Relaxed structures: Pt3HgIn2

Biaxial strain was applied to Pt3HgIn2 in the (001) plane. Positive strain is tensile. The atoms and the rest of the lattice relaxed, so that the only stress is the imposed one.

Pt3HgIn2 (P4/mmm), unstable to distortion according to a learned potential, relaxed in r2SCAN (VASP):
{"group": "P4/mmm", "cell": {"a": 3.063, "c": 11.368}, "sites": [["Hg", "1d", 0.5, 0.5, 0.5], ["In", "2h", 0.5, 0.5, 0.1647], ["Pt", "1a", 0, 0, 0], ["Pt", "2g", 0, 0, 0.3219]]}

Pt3HgIn2 (P4/mmm), unstable to distortion according to a learned potential, relaxed in PBEsol (VASP):
{"group": "P4/mmm", "cell": {"a": 3.034, "c": 11.316}, "sites": [["Hg", "1d", 0.5, 0.5, 0.5], ["In", "2h", 0.5, 0.5, 0.1654], ["Pt", "1a", 0, 0, 0], ["Pt", "2g", 0, 0, 0.324]]}

Pt3HgIn2 (P4/mmm), unstable to distortion according to a learned potential, relaxed in BEEF-vdW (VASP) (doubtful: it relaxed to a cell whose proportions differ from the given one's by over 8%):
{"group": "P4/mmm", "cell": {"a": 3.207, "c": 10.924}, "sites": [["Hg", "1d", 0.5, 0.5, 0.5], ["In", "2h", 0.5, 0.5, 0.1648], ["Pt", "1a", 0, 0, 0], ["Pt", "2g", 0, 0, 0.3196]]}

Pt3HgIn2 (P4/mmm), +1.5% biaxial strain in the (001) plane, relaxed in r2SCAN (VASP):
{"group": "P4/mmm", "cell": {"a": 3.108, "c": 11.076}, "sites": [["Hg", "1d", 0.5, 0.5, 0.5], ["In", "2h", 0.5, 0.5, 0.1651], ["Pt", "1a", 0, 0, 0], ["Pt", "2g", 0, 0, 0.3217]]}

Pt3HgIn2 (P4/mmm), +1.5% biaxial strain in the (001) plane, relaxed in PBEsol (VASP):
{"group": "P4/mmm", "cell": {"a": 3.079, "c": 11.032}, "sites": [["Hg", "1d", 0.5, 0.5, 0.5], ["In", "2h", 0.5, 0.5, 0.1657], ["Pt", "1a", 0, 0, 0], ["Pt", "2g", 0, 0, 0.324]]}

Pt3HgIn2 (P4/mmm), +1.5% biaxial strain in the (001) plane, relaxed in BEEF-vdW (VASP) (doubtful: it relaxed to a cell whose proportions differ from the given one's by over 8%):
{"group": "P4/mmm", "cell": {"a": 3.255, "c": 10.586}, "sites": [["Hg", "1d", 0.5, 0.5, 0.5], ["In", "2h", 0.5, 0.5, 0.1653], ["Pt", "1a", 0, 0, 0], ["Pt", "2g", 0, 0, 0.3193]]}

Pt3HgIn2 (P4/mmm), +3% biaxial strain in the (001) plane, relaxed in r2SCAN (VASP):
{"group": "P4/mmm", "cell": {"a": 3.154, "c": 10.767}, "sites": [["Hg", "1d", 0.5, 0.5, 0.5], ["In", "2h", 0.5, 0.5, 0.1655], ["Pt", "1a", 0, 0, 0], ["Pt", "2g", 0, 0, 0.3216]]}

Pt3HgIn2 (P4/mmm), +3% biaxial strain in the (001) plane, relaxed in PBEsol (VASP):
{"group": "P4/mmm", "cell": {"a": 3.125, "c": 10.712}, "sites": [["Hg", "1d", 0.5, 0.5, 0.5], ["In", "2h", 0.5, 0.5, 0.1661], ["Pt", "1a", 0, 0, 0], ["Pt", "2g", 0, 0, 0.3238]]}

Pt3HgIn2 (P4/mmm), +3% biaxial strain in the (001) plane, relaxed in BEEF-vdW (VASP) (doubtful: it relaxed to a cell whose proportions differ from the given one's by over 8%):
{"group": "P4/mmm", "cell": {"a": 3.304, "c": 10.279}, "sites": [["Hg", "1d", 0.5, 0.5, 0.5], ["In", "2h", 0.5, 0.5, 0.1655], ["Pt", "1a", 0, 0, 0], ["Pt", "2g", 0, 0, 0.3184]]}

Pt3HgIn2 (P4/mmm), +4.5% biaxial strain in the (001) plane, relaxed in r2SCAN (VASP):
{"group": "P4/mmm", "cell": {"a": 3.2, "c": 10.451}, "sites": [["Hg", "1d", 0.5, 0.5, 0.5], ["In", "2h", 0.5, 0.5, 0.166], ["Pt", "1a", 0, 0, 0], ["Pt", "2g", 0, 0, 0.3215]]}

Pt3HgIn2 (P4/mmm), +4.5% biaxial strain in the (001) plane, relaxed in PBEsol (VASP):
{"group": "P4/mmm", "cell": {"a": 3.17, "c": 10.404}, "sites": [["Hg", "1d", 0.5, 0.5, 0.5], ["In", "2h", 0.5, 0.5, 0.1666], ["Pt", "1a", 0, 0, 0], ["Pt", "2g", 0, 0, 0.3239]]}

Pt3HgIn2 (P4/mmm), +4.5% biaxial strain in the (001) plane, relaxed in BEEF-vdW (VASP) (doubtful: it relaxed to a cell whose proportions differ from the given one's by over 8%):
{"group": "P4/mmm", "cell": {"a": 3.352, "c": 9.996}, "sites": [["Hg", "1d", 0.5, 0.5, 0.5], ["In", "2h", 0.5, 0.5, 0.1659], ["Pt", "1a", 0, 0, 0], ["Pt", "2g", 0, 0, 0.3169]]}

Pt3HgIn2 (P4/mmm), +4.5% biaxial strain in the (001) plane, other dimensions held, relaxed in r2SCAN (VASP):
{"group": "P4/mmm", "cell": {"a": 3.2, "c": 11.369}, "sites": [["Hg", "1d", 0.5, 0.5, 0.5], ["In", "2h", 0.5, 0.5, 0.1636], ["Pt", "1a", 0, 0, 0], ["Pt", "2g", 0, 0, 0.3142]]}

Pt3HgIn2 (P4/mmm), +4.5% biaxial strain in the (001) plane, other dimensions held, relaxed in PBEsol (VASP):
{"group": "P4/mmm", "cell": {"a": 3.17, "c": 11.317}, "sites": [["Hg", "1d", 0.5, 0.5, 0.5], ["In", "2h", 0.5, 0.5, 0.1649], ["Pt", "1a", 0, 0, 0], ["Pt", "2g", 0, 0, 0.3188]]}

Pt3HgIn2 (P4/mmm), +4.5% biaxial strain in the (001) plane, other dimensions held, relaxed in BEEF-vdW (VASP) (doubtful: it relaxed to a cell whose proportions differ from the given one's by over 8%):
{"group": "P4/mmm", "cell": {"a": 3.352, "c": 10.924}, "sites": [["Hg", "1d", 0.5, 0.5, 0.5], ["In", "2h", 0.5, 0.5, 0.1628], ["Pt", "1a", 0, 0, 0], ["Pt", "2g", 0, 0, 0.308]]}
